Trigonal RbBaCl3 from first principles

RbBaCl3 was built from RbPbCl3 (R-3) by replacing Pb by Ba.

How was it computed?
We optimised the atoms and lattice with plane-wave HSE06 in VASP, keeping the symmetry. We then ran G0W0@r2SCAN (VASP) on the result. For comparison we relaxed it with r2SCAN (VASP) and the machine-learned potential PET-OMat-S.

Computing times, on virtual CPUs of a shared Intel Xeon server
Method | k-points | One run
HSE06 (VASP) | 2×2×2 | 9.1 min on 2 CPUs
r2SCAN (VASP) | 5×5×5 | 4.1 min on 6 CPUs
r2SCAN+D3(BJ) (VASP) | 5×5×5 | 14 min on 2 CPUs
mBEEF (VASP) | 5×5×5 | 10 min on 2 CPUs
DD-r2SCANH (VASP) | 3×3×3 | 6.8 min on 16 CPUs
G0W0@r2SCAN (VASP) | 2×2×2 | 41 min on 16 CPUs
evGW0@r2SCAN (VASP) | 2×2×2 | 12 min on 16 CPUs
G0W0+BSE (VASP) | 3×3×3 | 18 min on 16 CPUs
PET-OMat-S | n/a | under 1 s on 1 CPU
One run is the wall time to compute the 10-atom cell from scratch, at fixed geometry with those k-points, plus any analysis of its bands, orbitals and charges, which differs between methods. One run of DD-r2SCANH (VASP) leaves out the run for its permittivity. Semilocal runs correct the energies, forces and stresses of HSE06 (VASP) for a coarse k-mesh, and a single run's time leaves them out. The time of a method with +BSE in its name includes its semilocal bands and screening, but not the run whose gap it borrows.

The G0W0@r2SCAN gap is rough, as its basis and k-mesh aren't fully converged. The HSE06 k-mesh is coarse, which can put its gap about 0.05 eV off.

Where are the atoms?
The crystal is trigonal (R-3). Its primitive cell in POSCAR format:
RbBaCl3
1.0
-6.266 4.1565 4.0307
-0.7958 8.4942 0
-6.266 4.1565 -4.0307
Cl Rb Ba
6 2 2
Direct
0.4668 0.7206 0.047
0.5332 0.2794 0.953
0.7206 0.047 0.4668
0.2794 0.953 0.5332
0.047 0.4668 0.7206
0.953 0.5332 0.2794
0.8592 0.8592 0.8592
0.1408 0.1408 0.1408
0.6509 0.6509 0.6509
0.3491 0.3491 0.3491

Rb has 6 Cl at 3.30 to 3.39 Å; Ba has 6 Cl at 3.05 to 3.09 Å.

What does the calculation predict?
Property | HSE06 | G0W0@r2SCAN | r2SCAN | PET-OMat-S
Band gap (eV) | 6.51 | 8.10 | 5.83 | n/a
Formation energy (eV/atom) | −2.443 | n/a | −2.588 | −2.452
Volume per atom (Å³) | 40.24 | n/a | 39.49 | 41.09
Bulk modulus (GPa) | n/a | n/a | n/a | 14
Harmonic-mean electron mass (m_e) | 0.471 | n/a | 0.481 | n/a

In HSE06 the gap is nearly direct; the conduction edge is mainly Cl s and Rb s. The self-consistent evGW0@r2SCAN in the program VASP gives a band gap of 8.16 eV. Excitons were added by the Bethe-Salpeter equation (G0W0+BSE, in VASP), on PBEsol bands moved rigidly to the gap of G0W0@r2SCAN. In tests, such excitons' binding energies lay up to 35% above those of published calculations. The ions are held still. In a polar crystal their screening weakens the real binding, at times severalfold if it is well under 1 eV. The equation's k-mesh and limited bands can put its refractive index 5% off, or 10% near the absorption edge. Too narrow a borrowed gap puts the excitons too low by as much, and an index too high. In G0W0+BSE, the lowest direct exciton's binding energy is 1.12 eV, the lowest bright exciton's energy is 6.99 eV and the mean refractive index at 589 nm is 1.60. The binding energy counts from the smallest direct gap, and that exciton is bright.

What is known of its stability?
At 0 K, PET-OMat-S finds no imaginary vibration in a supercell of 80 atoms.